Relaxed structures: LaPtAu2

A uniaxial stress strained LaPtAu2 along [100]. Positive strain is tensile. Indices refer to the conventional cell of the ordered crystal (C2/c). The atoms and the rest of the lattice relaxed, so that the only stress is the imposed one.

LaPtAu2 (C2/c), unstable to distortion according to a learned potential, relaxed in PBEsol (GPAW):
{"group": "C2/c", "cell": {"a": 5.315, "b": 13.636, "c": 5.288, "beta": 118.32}, "sites": [["Au", "8f", 0.1762, 0.4214, 0.5932], ["La", "4e", 0, 0.1353, 0.75], ["Pt", "4e", 0, 0.2486, 0.25]]}

LaPtAu2 (C2/c), +0.8% uniaxial strain along [100], relaxed in r2SCAN (VASP):
{"group": "C2/c", "cell": {"a": 5.386, "b": 13.737, "c": 5.337, "beta": 118.47}, "sites": [["Au", "8f", 0.1738, 0.4212, 0.5904], ["La", "4e", 0, 0.1349, 0.75], ["Pt", "4e", 0, 0.2473, 0.25]]}

LaPtAu2 (C2/c), +0.8% uniaxial strain along [100], relaxed in PBEsol (GPAW):
{"group": "C2/c", "cell": {"a": 5.358, "b": 13.611, "c": 5.277, "beta": 118.53}, "sites": [["Au", "8f", 0.1754, 0.4213, 0.5916], ["La", "4e", 0, 0.1352, 0.75], ["Pt", "4e", 0, 0.248, 0.25]]}

LaPtAu2 (C2/c), +1.6% uniaxial strain along [100], relaxed in r2SCAN (VASP):
{"group": "C2/c", "cell": {"a": 5.429, "b": 13.713, "c": 5.325, "beta": 118.67}, "sites": [["Au", "8f", 0.1726, 0.4211, 0.5885], ["La", "4e", 0, 0.1348, 0.75], ["Pt", "4e", 0, 0.2467, 0.25]]}

LaPtAu2 (C2/c), +1.6% uniaxial strain along [100], relaxed in PBEsol (GPAW):
{"group": "C2/c", "cell": {"a": 5.4, "b": 13.586, "c": 5.267, "beta": 118.74}, "sites": [["Au", "8f", 0.1745, 0.4213, 0.59], ["La", "4e", 0, 0.1351, 0.75], ["Pt", "4e", 0, 0.2475, 0.25]]}

LaPtAu2 (C2/c), +2.4% uniaxial strain along [100], relaxed in r2SCAN (VASP):
{"group": "C2/c", "cell": {"a": 5.472, "b": 13.69, "c": 5.313, "beta": 118.86}, "sites": [["Au", "8f", 0.1713, 0.421, 0.5867], ["La", "4e", 0, 0.1346, 0.75], ["Pt", "4e", 0, 0.246, 0.25]]}

LaPtAu2 (C2/c), +2.4% uniaxial strain along [100], relaxed in PBEsol (GPAW):
{"group": "C2/c", "cell": {"a": 5.443, "b": 13.56, "c": 5.257, "beta": 118.93}, "sites": [["Au", "8f", 0.1737, 0.4213, 0.5885], ["La", "4e", 0, 0.135, 0.75], ["Pt", "4e", 0, 0.2469, 0.25]]}

LaPtAu2 (C2/c), +2.4% uniaxial strain along [100], other dimensions held, relaxed in r2SCAN (VASP):
{"group": "C2/c", "cell": {"a": 5.472, "b": 13.761, "c": 5.379, "beta": 118.84}, "sites": [["Au", "8f", 0.1714, 0.4207, 0.5867], ["La", "4e", 0, 0.1346, 0.75], ["Pt", "4e", 0, 0.2462, 0.25]]}

LaPtAu2 (C2/c), +2.4% uniaxial strain along [100], other dimensions held, relaxed in PBEsol (GPAW):
{"group": "C2/c", "cell": {"a": 5.443, "b": 13.636, "c": 5.317, "beta": 118.89}, "sites": [["Au", "8f", 0.173, 0.4208, 0.5879], ["La", "4e", 0, 0.1349, 0.75], ["Pt", "4e", 0, 0.2469, 0.25]]}
